Relaxed structures: BaF2

A uniaxial stress strained BaF2 along [001]. Positive strain is tensile. The atoms and the rest of the lattice relaxed, so that the only stress is the imposed one.

BaF2 (Fm-3m), relaxed in WC (ABINIT):
{"group": "Fm-3m", "cell": {"a": 6.175}, "sites": [["Ba", "4a", 0, 0, 0], ["F", "8c", 0.25, 0.25, 0.25]]}

BaF2 (Fm-3m), relaxed in vdW-DF (SIESTA):
{"group": "Fm-3m", "cell": {"a": 6.258}, "sites": [["Ba", "4a", 0, 0, 0], ["F", "8c", 0.25, 0.25, 0.25]]}

BaF2 (Fm-3m), -2.4% uniaxial strain along [001], relaxed in PBEsol (GPAW):
{"group": "I4/mmm", "cell": {"a": 4.392, "c": 6.016}, "sites": [["Ba", "2a", 0, 0, 0], ["F", "4d", 0, 0.5, 0.25]]}

BaF2 (Fm-3m), -2.4% uniaxial strain along [001], relaxed in WC (ABINIT):
{"group": "I4/mmm", "cell": {"a": 4.4, "c": 6.027}, "sites": [["Ba", "2a", 0, 0, 0], ["F", "4d", 0, 0.5, 0.25]]}

BaF2 (Fm-3m), -2.4% uniaxial strain along [001], relaxed in vdW-DF (SIESTA):
{"group": "I4/mmm", "cell": {"a": 4.459, "c": 6.108}, "sites": [["Ba", "2a", 0, 0, 0], ["F", "4d", 0, 0.5, 0.25]]}

BaF2 (Fm-3m), -1.2% uniaxial strain along [001], relaxed in PBEsol (GPAW):
{"group": "I4/mmm", "cell": {"a": 4.375, "c": 6.09}, "sites": [["Ba", "2a", 0, 0, 0], ["F", "4d", 0, 0.5, 0.25]]}

BaF2 (Fm-3m), -1.2% uniaxial strain along [001], relaxed in WC (ABINIT):
{"group": "I4/mmm", "cell": {"a": 4.383, "c": 6.101}, "sites": [["Ba", "2a", 0, 0, 0], ["F", "4d", 0, 0.5, 0.25]]}

BaF2 (Fm-3m), -1.2% uniaxial strain along [001], relaxed in vdW-DF (SIESTA):
{"group": "I4/mmm", "cell": {"a": 4.442, "c": 6.183}, "sites": [["Ba", "2a", 0, 0, 0], ["F", "4d", 0, 0.5, 0.25]]}

BaF2 (Fm-3m), +1.2% uniaxial strain along [001], relaxed in PBEsol (GPAW):
{"group": "I4/mmm", "cell": {"a": 4.342, "c": 6.238}, "sites": [["Ba", "2a", 0, 0, 0], ["F", "4d", 0, 0.5, 0.25]]}

BaF2 (Fm-3m), +1.2% uniaxial strain along [001], relaxed in WC (ABINIT):
{"group": "I4/mmm", "cell": {"a": 4.35, "c": 6.25}, "sites": [["Ba", "2a", 0, 0, 0], ["F", "4d", 0, 0.5, 0.25]]}

BaF2 (Fm-3m), +1.2% uniaxial strain along [001], relaxed in vdW-DF (SIESTA):
{"group": "I4/mmm", "cell": {"a": 4.409, "c": 6.333}, "sites": [["Ba", "2a", 0, 0, 0], ["F", "4d", 0, 0.5, 0.25]]}

BaF2 (Fm-3m), +2.4% uniaxial strain along [001], relaxed in PBEsol (GPAW):
{"group": "I4/mmm", "cell": {"a": 4.325, "c": 6.312}, "sites": [["Ba", "2a", 0, 0, 0], ["F", "4d", 0, 0.5, 0.25]]}

BaF2 (Fm-3m), +2.4% uniaxial strain along [001], relaxed in WC (ABINIT):
{"group": "I4/mmm", "cell": {"a": 4.334, "c": 6.324}, "sites": [["Ba", "2a", 0, 0, 0], ["F", "4d", 0, 0.5, 0.25]]}

BaF2 (Fm-3m), +2.4% uniaxial strain along [001], relaxed in vdW-DF (SIESTA):
{"group": "I4/mmm", "cell": {"a": 4.392, "c": 6.409}, "sites": [["Ba", "2a", 0, 0, 0], ["F", "4d", 0, 0.5, 0.25]]}

BaF2 (Fm-3m), +2.4% uniaxial strain along [001], other dimensions held, relaxed in PBEsol (GPAW):
{"group": "I4/mmm", "cell": {"a": 4.358, "c": 6.312}, "sites": [["Ba", "2a", 0, 0, 0], ["F", "4d", 0, 0.5, 0.25]]}

BaF2 (Fm-3m), +2.4% uniaxial strain along [001], other dimensions held, relaxed in WC (ABINIT):
{"group": "I4/mmm", "cell": {"a": 4.367, "c": 6.324}, "sites": [["Ba", "2a", 0, 0, 0], ["F", "4d", 0, 0.5, 0.25]]}

BaF2 (Fm-3m), +2.4% uniaxial strain along [001], other dimensions held, relaxed in vdW-DF (SIESTA):
{"group": "I4/mmm", "cell": {"a": 4.425, "c": 6.409}, "sites": [["Ba", "2a", 0, 0, 0], ["F", "4d", 0, 0.5, 0.25]]}
